Relaxed structures: W4SeTe7

A uniaxial stress strained W4SeTe7 along [001]. Positive strain is tensile. Indices refer to the conventional cell of the ordered crystal (Cm). On the hexagonal axes of the simpler crystal in which Se and Te aren't told apart, [001] is of the type <10-10>. The atoms and the rest of the lattice relaxed, so that the only stress is the imposed one.

W4SeTe7 (Cm), -1.6% uniaxial strain along [001], relaxed in r2SCAN+rVV10:
{"group": "Cm", "cell": {"a": 28.98, "b": 3.518, "c": 5.977, "beta": 101.85}, "sites": [["Se", "2a", 0.3164, 0.5, 0.4861], ["Te", "2a", 0.0614, 0, 0.3928], ["Te", "2a", 0.0617, 0.5, 0.8929], ["Te", "2a", 0.1898, 0.5, 0.0215], ["Te", "2a", 0.1901, 0, 0.5199], ["Te", "2a", 0.3091, 0, 0.9775], ["Te", "2a", 0.4361, 0, 0.1036], ["Te", "2a", 0.4384, 0.5, 0.6083], ["W", "2a", 0.1256, 0.5, 0.2924], ["W", "2a", 0.1258, 0, 0.7909], ["W", "2a", 0.3728, 0.5, 0.2139], ["W", "2a", 0.3728, 0, 0.7001]]}

W4SeTe7 (Cm), -1.6% uniaxial strain along [001], relaxed in rVV10:
{"group": "Cm", "cell": {"a": 29.085, "b": 3.576, "c": 6.075, "beta": 102.02}, "sites": [["Se", "2a", 0.1846, 0, 0.5152], ["Te", "2a", 0.0608, 0, 0.3909], ["Te", "2a", 0.0632, 0.5, 0.8958], ["Te", "2a", 0.1918, 0.5, 0.0236], ["Te", "2a", 0.3089, 0.5, 0.4789], ["Te", "2a", 0.3092, 0, 0.9771], ["Te", "2a", 0.4391, 0, 0.1077], ["Te", "2a", 0.4395, 0.5, 0.6079], ["W", "2a", 0.1273, 0.5, 0.3006], ["W", "2a", 0.1273, 0, 0.7861], ["W", "2a", 0.3741, 0.5, 0.209], ["W", "2a", 0.3743, 0, 0.7071]]}

W4SeTe7 (Cm), -0.8% uniaxial strain along [001], relaxed in r2SCAN+rVV10:
{"group": "Cm", "cell": {"a": 28.946, "b": 3.512, "c": 6.025, "beta": 101.97}, "sites": [["Se", "2a", 0.1836, 0, 0.5149], ["Te", "2a", 0.0616, 0, 0.3926], ["Te", "2a", 0.064, 0.5, 0.8975], ["Te", "2a", 0.1908, 0.5, 0.0234], ["Te", "2a", 0.31, 0.5, 0.4791], ["Te", "2a", 0.3102, 0, 0.9774], ["Te", "2a", 0.4383, 0, 0.1061], ["Te", "2a", 0.4385, 0.5, 0.6061], ["W", "2a", 0.1272, 0.5, 0.3005], ["W", "2a", 0.1272, 0, 0.786], ["W", "2a", 0.3742, 0.5, 0.2088], ["W", "2a", 0.3744, 0, 0.7075]]}

W4SeTe7 (Cm), -0.8% uniaxial strain along [001], relaxed in rVV10:
{"group": "Cm", "cell": {"a": 29.045, "b": 3.571, "c": 6.124, "beta": 102.14}, "sites": [["Se", "2a", 0.1847, 0, 0.5158], ["Te", "2a", 0.0608, 0, 0.3914], ["Te", "2a", 0.0633, 0.5, 0.8965], ["Te", "2a", 0.1917, 0.5, 0.0242], ["Te", "2a", 0.3089, 0.5, 0.4784], ["Te", "2a", 0.3093, 0, 0.9764], ["Te", "2a", 0.439, 0, 0.1072], ["Te", "2a", 0.4394, 0.5, 0.6073], ["W", "2a", 0.1273, 0.5, 0.3008], ["W", "2a", 0.1273, 0, 0.7855], ["W", "2a", 0.3741, 0.5, 0.2091], ["W", "2a", 0.3743, 0, 0.7073]]}

W4SeTe7 (Cm), +0.8% uniaxial strain along [001], relaxed in r2SCAN+rVV10:
{"group": "Cm", "cell": {"a": 28.873, "b": 3.503, "c": 6.123, "beta": 102.21}, "sites": [["Se", "2a", 0.1836, 0, 0.5165], ["Te", "2a", 0.0617, 0, 0.3941], ["Te", "2a", 0.0642, 0.5, 0.8992], ["Te", "2a", 0.1906, 0.5, 0.0248], ["Te", "2a", 0.3101, 0.5, 0.4776], ["Te", "2a", 0.3103, 0, 0.9759], ["Te", "2a", 0.4381, 0, 0.1044], ["Te", "2a", 0.4384, 0.5, 0.6045], ["W", "2a", 0.1272, 0.5, 0.3013], ["W", "2a", 0.1272, 0, 0.7855], ["W", "2a", 0.3742, 0.5, 0.2086], ["W", "2a", 0.3744, 0, 0.7074]]}

W4SeTe7 (Cm), +0.8% uniaxial strain along [001], relaxed in rVV10:
{"group": "Cm", "cell": {"a": 28.975, "b": 3.56, "c": 6.223, "beta": 102.38}, "sites": [["Se", "2a", 0.3154, 0.5, 0.4818], ["Te", "2a", 0.0606, 0, 0.3951], ["Te", "2a", 0.061, 0.5, 0.8952], ["Te", "2a", 0.1906, 0.5, 0.0258], ["Te", "2a", 0.1909, 0, 0.5238], ["Te", "2a", 0.3085, 0, 0.9737], ["Te", "2a", 0.4366, 0, 0.1011], ["Te", "2a", 0.4392, 0.5, 0.6064], ["W", "2a", 0.1256, 0.5, 0.2933], ["W", "2a", 0.1259, 0, 0.7917], ["W", "2a", 0.3727, 0, 0.6979], ["W", "2a", 0.3728, 0.5, 0.2141]]}

W4SeTe7 (Cm), +1.6% uniaxial strain along [001], relaxed in r2SCAN+rVV10:
{"group": "Cm", "cell": {"a": 28.836, "b": 3.498, "c": 6.171, "beta": 102.32}, "sites": [["Se", "2a", 0.1836, 0, 0.5173], ["Te", "2a", 0.0617, 0, 0.3949], ["Te", "2a", 0.0643, 0.5, 0.9001], ["Te", "2a", 0.1905, 0.5, 0.0256], ["Te", "2a", 0.3101, 0.5, 0.4769], ["Te", "2a", 0.3104, 0, 0.9751], ["Te", "2a", 0.4381, 0, 0.1036], ["Te", "2a", 0.4384, 0.5, 0.6036], ["W", "2a", 0.1272, 0.5, 0.3017], ["W", "2a", 0.1272, 0, 0.7855], ["W", "2a", 0.3741, 0.5, 0.2085], ["W", "2a", 0.3744, 0, 0.7073]]}

W4SeTe7 (Cm), +1.6% uniaxial strain along [001], relaxed in rVV10:
{"group": "Cm", "cell": {"a": 28.925, "b": 3.555, "c": 6.272, "beta": 102.5}, "sites": [["Se", "2a", 0.3153, 0.5, 0.4809], ["Te", "2a", 0.0607, 0, 0.3961], ["Te", "2a", 0.0611, 0.5, 0.8961], ["Te", "2a", 0.1906, 0.5, 0.0268], ["Te", "2a", 0.191, 0, 0.5247], ["Te", "2a", 0.3085, 0, 0.9728], ["Te", "2a", 0.4365, 0, 0.1], ["Te", "2a", 0.4392, 0.5, 0.6055], ["W", "2a", 0.1257, 0.5, 0.2935], ["W", "2a", 0.126, 0, 0.7921], ["W", "2a", 0.3727, 0, 0.6973], ["W", "2a", 0.3727, 0.5, 0.2142]]}

W4SeTe7 (Cm), +1.6% uniaxial strain along [001], other dimensions held, relaxed in r2SCAN+rVV10:
{"group": "Cm", "cell": {"a": 28.929, "b": 3.507, "c": 6.171, "beta": 102.28}, "sites": [["Se", "2a", 0.1833, 0, 0.5173], ["Te", "2a", 0.0619, 0, 0.3954], ["Te", "2a", 0.0645, 0.5, 0.9005], ["Te", "2a", 0.1903, 0.5, 0.0255], ["Te", "2a", 0.3104, 0.5, 0.4769], ["Te", "2a", 0.3106, 0, 0.9753], ["Te", "2a", 0.4379, 0, 0.1031], ["Te", "2a", 0.4381, 0.5, 0.6031], ["W", "2a", 0.1272, 0.5, 0.302], ["W", "2a", 0.1272, 0, 0.7859], ["W", "2a", 0.3742, 0.5, 0.208], ["W", "2a", 0.3744, 0, 0.7069]]}

W4SeTe7 (Cm), +1.6% uniaxial strain along [001], other dimensions held, relaxed in rVV10:
{"group": "Cm", "cell": {"a": 29.026, "b": 3.565, "c": 6.272, "beta": 102.45}, "sites": [["Se", "2a", 0.1844, 0, 0.518], ["Te", "2a", 0.061, 0, 0.3941], ["Te", "2a", 0.0637, 0.5, 0.8994], ["Te", "2a", 0.1912, 0.5, 0.0262], ["Te", "2a", 0.3094, 0.5, 0.4763], ["Te", "2a", 0.3096, 0, 0.9743], ["Te", "2a", 0.4387, 0, 0.1043], ["Te", "2a", 0.439, 0.5, 0.6044], ["W", "2a", 0.1273, 0.5, 0.3021], ["W", "2a", 0.1273, 0, 0.7853], ["W", "2a", 0.3741, 0.5, 0.2085], ["W", "2a", 0.3743, 0, 0.7071]]}
